Relaxed structures: Nb5Ir

Hydrostatic pressure was applied to Nb5Ir. The atoms and the lattice relaxed at each pressure.

Nb5Ir (Cmmm), relaxed in r2SCAN (VASP):
{"group": "Cmmm", "cell": {"a": 4.569, "b": 9.812, "c": 4.594}, "sites": [["Ir", "2c", 0, 0.5, 0.5], ["Nb", "2a", 0, 0, 0], ["Nb", "4i", 0, 0.3349, 0], ["Nb", "4j", 0, 0.1637, 0.5]]}

Nb5Ir (Cmmm), relaxed in PBEsol (VASP):
{"group": "Cmmm", "cell": {"a": 4.535, "b": 9.715, "c": 4.561}, "sites": [["Ir", "2c", 0, 0.5, 0.5], ["Nb", "2a", 0, 0, 0], ["Nb", "4i", 0, 0.3347, 0], ["Nb", "4j", 0, 0.1642, 0.5]]}

Nb5Ir (Cmmm), relaxed in MS-B86bl (VASP):
{"group": "Cmmm", "cell": {"a": 4.557, "b": 9.776, "c": 4.582}, "sites": [["Ir", "2c", 0, 0.5, 0.5], ["Nb", "2a", 0, 0, 0], ["Nb", "4i", 0, 0.3351, 0], ["Nb", "4j", 0, 0.1638, 0.5]]}

Nb5Ir (Cmmm), at 4 GPa, relaxed in r2SCAN (VASP):
{"group": "Cmmm", "cell": {"a": 4.543, "b": 9.746, "c": 4.569}, "sites": [["Ir", "2c", 0, 0.5, 0.5], ["Nb", "2a", 0, 0, 0], ["Nb", "4i", 0, 0.3348, 0], ["Nb", "4j", 0, 0.164, 0.5]]}

Nb5Ir (Cmmm), at 4 GPa, relaxed in PBEsol (VASP):
{"group": "Cmmm", "cell": {"a": 4.51, "b": 9.651, "c": 4.536}, "sites": [["Ir", "2c", 0, 0.5, 0.5], ["Nb", "2a", 0, 0, 0], ["Nb", "4i", 0, 0.3346, 0], ["Nb", "4j", 0, 0.1645, 0.5]]}

Nb5Ir (Cmmm), at 4 GPa, relaxed in MS-B86bl (VASP):
{"group": "Cmmm", "cell": {"a": 4.53, "b": 9.71, "c": 4.556}, "sites": [["Ir", "2c", 0, 0.5, 0.5], ["Nb", "2a", 0, 0, 0], ["Nb", "4i", 0, 0.335, 0], ["Nb", "4j", 0, 0.1641, 0.5]]}

Nb5Ir (Cmmm), at 8 GPa, relaxed in r2SCAN (VASP):
{"group": "Cmmm", "cell": {"a": 4.518, "b": 9.685, "c": 4.545}, "sites": [["Ir", "2c", 0, 0.5, 0.5], ["Nb", "2a", 0, 0, 0], ["Nb", "4i", 0, 0.3348, 0], ["Nb", "4j", 0, 0.1642, 0.5]]}

Nb5Ir (Cmmm), at 8 GPa, relaxed in PBEsol (VASP):
{"group": "Cmmm", "cell": {"a": 4.486, "b": 9.593, "c": 4.514}, "sites": [["Ir", "2c", 0, 0.5, 0.5], ["Nb", "2a", 0, 0, 0], ["Nb", "4i", 0, 0.3345, 0], ["Nb", "4j", 0, 0.1647, 0.5]]}

Nb5Ir (Cmmm), at 8 GPa, relaxed in MS-B86bl (VASP):
{"group": "Cmmm", "cell": {"a": 4.505, "b": 9.649, "c": 4.533}, "sites": [["Ir", "2c", 0, 0.5, 0.5], ["Nb", "2a", 0, 0, 0], ["Nb", "4i", 0, 0.3349, 0], ["Nb", "4j", 0, 0.1643, 0.5]]}

Nb5Ir (Cmmm), at 12 GPa, relaxed in r2SCAN (VASP):
{"group": "Cmmm", "cell": {"a": 4.495, "b": 9.628, "c": 4.523}, "sites": [["Ir", "2c", 0, 0.5, 0.5], ["Nb", "2a", 0, 0, 0], ["Nb", "4i", 0, 0.3347, 0], ["Nb", "4j", 0, 0.1645, 0.5]]}

Nb5Ir (Cmmm), at 12 GPa, relaxed in PBEsol (VASP):
{"group": "Cmmm", "cell": {"a": 4.463, "b": 9.539, "c": 4.492}, "sites": [["Ir", "2c", 0, 0.5, 0.5], ["Nb", "2a", 0, 0, 0], ["Nb", "4i", 0, 0.3344, 0], ["Nb", "4j", 0, 0.1649, 0.5]]}

Nb5Ir (Cmmm), at 12 GPa, relaxed in MS-B86bl (VASP):
{"group": "Cmmm", "cell": {"a": 4.482, "b": 9.593, "c": 4.51}, "sites": [["Ir", "2c", 0, 0.5, 0.5], ["Nb", "2a", 0, 0, 0], ["Nb", "4i", 0, 0.3348, 0], ["Nb", "4j", 0, 0.1645, 0.5]]}
